Ga2AlAsBi2 (P3m1)

This crystal was derived from Ga2AlAsSb2 (P3m1; itself made from GaSb by substitution) by replacing Sb by Bi.

We optimised the atoms and lattice with plane-wave r2SCAN in our DFT code, keeping the symmetry. For comparison we relaxed it with PBEsol (our DFT code).

Computing times, on virtual CPUs of a shared AMD EPYC server
Method | k-points | One run
r2SCAN (our DFT code) | 10×10×4 | 88 s on 1 CPU
PBEsol (our DFT code) | 10×10×4 | 49 s on 1 CPU
r2SCAN+SOC (our DFT code) | 10×10×4 | 2 min on 2 CPUs
TM (VASP) | 10×10×4 | not given
HISS (our DFT code) | 6×6×2 | 63 s on 2 CPUs
HSE06 (our DFT code) | 10×10×4 | 1.7 min on 8 CPUs
One run is the wall time to compute the 6-atom cell from scratch, at fixed geometry with those k-points, plus any analysis of its bands, orbitals and charges, which differs between methods.

For the thermal conductivity, force constants were fitted to randomly displaced supercells, with k-meshes of their own, for the phonons' Boltzmann equation with three-phonon, four-phonon and isotope scattering. The crystal is perfect, ordered and at its 0 K volume, and conduction and scattering by electrons are left out. With r2SCAN or PBEsol, half of about 90 measured crystals came within a fifth and nine in ten within a factor of 2, not counting the softest and most anharmonic, for which no value is given. Where a gap was too narrow for Born charges, long-range dipole forces are left out, which in tests changed a value by up to about 10%. A random alloy can conduct several times less than an ordered one, and tens of times less if its masses differ widely. A learned potential lacks long-range dipole forces, and is typically 10 to 25% from DFT.

Formation energy (eV/atom): r2SCAN gives −0.109, PBEsol gives −0.005
Volume per atom (Å³): r2SCAN gives 28.95, PBEsol gives 28.73
Mean lattice thermal conductivity at 300 K (W/(m K)): r2SCAN gives 9.1, PBEsol gives 6.2
Bulk modulus (GPa): PBEsol gives 48

It has no band gap in r2SCAN. It has none in HSE06 either.

At 0 K, r2SCAN finds no imaginary vibration at the zone centre.

Trigonal, P3m1 (No. 156), with a = 4.344 Å, c = 10.629 Å
Al 1a (0, 0, 0.9821)
Ga 1c (2/3, 1/3, 0.3327), 1b (1/3, 2/3, 0.6836)
As 1a (0, 0, 0.7503)
Bi 1c (2/3, 1/3, 0.0762), 1b (1/3, 2/3, 0.4251)